Crystal record: AgCuHgGeS4 (Ama2)

This crystal was modelled from AgCuHgGeSe4 (I-4) by rearranging the Ge and Hg atoms into a pattern of space group Ama2, then replacing Se by S.

We optimised the atoms and lattice with plane-wave r2SCAN in VASP, keeping the symmetry. We then ran the hybrid HSE06 (VASP) on the result. For comparison we relaxed it with PBEsol (Quantum ESPRESSO) and the machine-learned potential PET-OMat-S.

Computing times, on virtual CPUs of a shared Intel Xeon server
Method | k-points | One run
r2SCAN (VASP) | 5×5×4 | not given
r2SCAN (GPAW) | 5×5×4 | 20 min on 8 CPUs
PBEsol (Quantum ESPRESSO) | 5×5×4 | not given
HSE06 (VASP) | 6×6×4 | not given
PET-OMat-S | n/a | under 1 s on 1 CPU
One run is the wall time to compute the 16-atom cell from scratch, at fixed geometry with those k-points, plus any analysis of its bands, orbitals and charges, which differs between methods. HSE06 (VASP) takes its exact exchange from every second k-point along each axis.

The formation energy's elemental references include the S8 molecule. HSE06 tends to make a metal's bands too wide and its moments too large, so a GGA is often nearer to measurement. The density of states is a broadened average over interpolated bands, and can be 20% or more from the value at the Fermi level itself.

The crystal is orthorhombic, Ama2 (No. 40), with a = 8.166 Å, b = 7.900 Å, c = 10.819 Å. Its sites are Cu 4b (1/4, 0.241, 0.2490); Ge 4a (0, 0, 0.0088); Hg 4a (0, 0, 0.4866); S 4b (1/4, 0.473, 0.3858), 4b (1/4, 0.005, 0.3636), 8c (0.018, 0.231, 0.1290); Ag 4b (1/4, 0.231, 0.7481).

Method | Formation energy (eV/atom) | Volume per atom (Å³) | Bulk modulus (GPa) | Density of states within 0.4 eV of E_F (states/eV per atom)
r2SCAN | −0.229 | 21.81 | n/a | 0.35
HSE06 | n/a | n/a | n/a | 0.18
PBEsol | −0.196 | 21.17 | n/a | 0.36
PET-OMat-S | −0.169 | 22.43 | 53 | n/a

It has no band gap in r2SCAN, and the states at the Fermi level are mainly S p and Cu d. It has none in HSE06 either.

At 0 K, PET-OMat-S finds a vibration that is very soft or unstable.